Relaxed structures: NiSnSb2

In NiSnSb2, every Ni atom was replaced by Co, Cu or Pd. Each began in the structure of NiSnSb2, and the atoms and the lattice relaxed within its symmetry.

NiSnSb2 (R3m), relaxed in PBEsol (SIESTA):
{"group": "R3m", "cell": {"a": 4.238, "c": 21.358}, "sites": [["Ni", "3a", 0, 0, 0.9928], ["Sb", "3a", 0, 0, 0.1067], ["Sb", "3a", 0, 0, 0.6425], ["Sn", "3a", 0, 0, 0.5081]]}

CoSnSb2 (R3m), relaxed in LDA (VASP):
{"group": "R3m", "cell": {"a": 4.182, "c": 21.106}, "sites": [["Co", "3a", 0, 0, 0.9928], ["Sb", "3a", 0, 0, 0.1054], ["Sb", "3a", 0, 0, 0.6438], ["Sn", "3a", 0, 0, 0.508]]}

CuSnSb2 (R3m), relaxed in PBEsol (SIESTA):
{"group": "R3m", "cell": {"a": 4.31, "c": 21.898}, "sites": [["Cu", "3a", 0, 0, 0.0063], ["Sb", "3a", 0, 0, 0.3628], ["Sb", "3a", 0, 0, 0.8888], ["Sn", "3a", 0, 0, 0.4921]]}

PdSnSb2 (R3m), relaxed in LDA (VASP):
{"group": "R3m", "cell": {"a": 4.207, "c": 22.897}, "sites": [["Pd", "3a", 0, 0, 0.0002], ["Sb", "3a", 0, 0, 0.3693], ["Sb", "3a", 0, 0, 0.8873], ["Sn", "3a", 0, 0, 0.4932]]}

PdSnSb2 (R3m), relaxed in PBEsol (SIESTA):
{"group": "R3m", "cell": {"a": 4.26, "c": 23.303}, "sites": [["Pd", "3a", 0, 0, 0.0001], ["Sb", "3a", 0, 0, 0.113], ["Sb", "3a", 0, 0, 0.6301], ["Sn", "3a", 0, 0, 0.5068]]}

PdSnSb2 (R3m), held on the lattice of NiSnSb2, relaxed in LDA (VASP):
{"group": "R3m", "cell": {"a": 4.175, "c": 21.426}, "sites": [["Pd", "3a", 0, 0, 0.996], ["Sb", "3a", 0, 0, 0.1127], ["Sb", "3a", 0, 0, 0.634], ["Sn", "3a", 0, 0, 0.5073]]}

PdSnSb2 (R3m), held on the lattice of NiSnSb2, relaxed in PBEsol (SIESTA):
{"group": "R3m", "cell": {"a": 4.238, "c": 21.365}, "sites": [["Pd", "3a", 0, 0, 0.0059], ["Sb", "3a", 0, 0, 0.3643], ["Sb", "3a", 0, 0, 0.8874], ["Sn", "3a", 0, 0, 0.4924]]}
